Relaxed structures: Ga2AlPSb2

Biaxial strain was applied to Ga2AlPSb2 in the (0001) plane. Positive strain is tensile. Indices refer to the conventional cell of the ordered crystal (P3m1). The atoms and the rest of the lattice relaxed, so that the only stress is the imposed one.

Ga2AlPSb2 (P3m1), +0.75% biaxial strain in the (0001) plane, relaxed in r2SCAN (VASP):
{"group": "P3m1", "cell": {"a": 4.224, "c": 10.274}, "sites": [["Al", "1a", 0, 0, 0.6671], ["Ga", "1b", "1/3", "2/3", 0.0192], ["Ga", "1c", "2/3", "1/3", 0.3148], ["P", "1b", "1/3", "2/3", 0.2488], ["Sb", "1a", 0, 0, 0.9266], ["Sb", "1c", "2/3", "1/3", 0.5735]]}

Ga2AlPSb2 (P3m1), +0.75% biaxial strain in the (0001) plane, relaxed in PBEsol (VASP):
{"group": "P3m1", "cell": {"a": 4.21, "c": 10.249}, "sites": [["Al", "1a", 0, 0, 0.6673], ["Ga", "1b", "1/3", "2/3", 0.0198], ["Ga", "1c", "2/3", "1/3", 0.3139], ["P", "1b", "1/3", "2/3", 0.2495], ["Sb", "1a", 0, 0, 0.9269], ["Sb", "1c", "2/3", "1/3", 0.5726]]}

Ga2AlPSb2 (P3m1), +1.5% biaxial strain in the (0001) plane, relaxed in r2SCAN (VASP):
{"group": "P3m1", "cell": {"a": 4.256, "c": 10.239}, "sites": [["Al", "1a", 0, 0, 0.6665], ["Ga", "1b", "1/3", "2/3", 0.0185], ["Ga", "1c", "2/3", "1/3", 0.3146], ["P", "1b", "1/3", "2/3", 0.249], ["Sb", "1a", 0, 0, 0.927], ["Sb", "1c", "2/3", "1/3", 0.5744]]}

Ga2AlPSb2 (P3m1), +1.5% biaxial strain in the (0001) plane, relaxed in PBEsol (VASP):
{"group": "P3m1", "cell": {"a": 4.241, "c": 10.21}, "sites": [["Al", "1a", 0, 0, 0.6667], ["Ga", "1b", "1/3", "2/3", 0.0191], ["Ga", "1c", "2/3", "1/3", 0.3137], ["P", "1b", "1/3", "2/3", 0.2497], ["Sb", "1a", 0, 0, 0.9274], ["Sb", "1c", "2/3", "1/3", 0.5735]]}

Ga2AlPSb2 (P3m1), +2.25% biaxial strain in the (0001) plane, relaxed in r2SCAN (VASP):
{"group": "P3m1", "cell": {"a": 4.287, "c": 10.204}, "sites": [["Al", "1a", 0, 0, 0.6659], ["Ga", "1b", "1/3", "2/3", 0.0178], ["Ga", "1c", "2/3", "1/3", 0.3145], ["P", "1b", "1/3", "2/3", 0.2492], ["Sb", "1a", 0, 0, 0.9274], ["Sb", "1c", "2/3", "1/3", 0.5752]]}

Ga2AlPSb2 (P3m1), +2.25% biaxial strain in the (0001) plane, relaxed in PBEsol (VASP):
{"group": "P3m1", "cell": {"a": 4.273, "c": 10.172}, "sites": [["Al", "1a", 0, 0, 0.666], ["Ga", "1b", "1/3", "2/3", 0.0184], ["Ga", "1c", "2/3", "1/3", 0.3135], ["P", "1b", "1/3", "2/3", 0.2499], ["Sb", "1a", 0, 0, 0.9278], ["Sb", "1c", "2/3", "1/3", 0.5743]]}

Ga2AlPSb2 (P3m1), +2.25% biaxial strain in the (0001) plane, other dimensions held, relaxed in r2SCAN (VASP):
{"group": "P3m1", "cell": {"a": 4.287, "c": 10.31}, "sites": [["Al", "1a", 0, 0, 0.6665], ["Ga", "1b", "1/3", "2/3", 0.0184], ["Ga", "1c", "2/3", "1/3", 0.3149], ["P", "1b", "1/3", "2/3", 0.2485], ["Sb", "1a", 0, 0, 0.9271], ["Sb", "1c", "2/3", "1/3", 0.5747]]}

Ga2AlPSb2 (P3m1), +2.25% biaxial strain in the (0001) plane, other dimensions held, relaxed in PBEsol (VASP):
{"group": "P3m1", "cell": {"a": 4.273, "c": 10.283}, "sites": [["Al", "1a", 0, 0, 0.6666], ["Ga", "1b", "1/3", "2/3", 0.0189], ["Ga", "1c", "2/3", "1/3", 0.314], ["P", "1b", "1/3", "2/3", 0.2491], ["Sb", "1a", 0, 0, 0.9274], ["Sb", "1c", "2/3", "1/3", 0.5739]]}
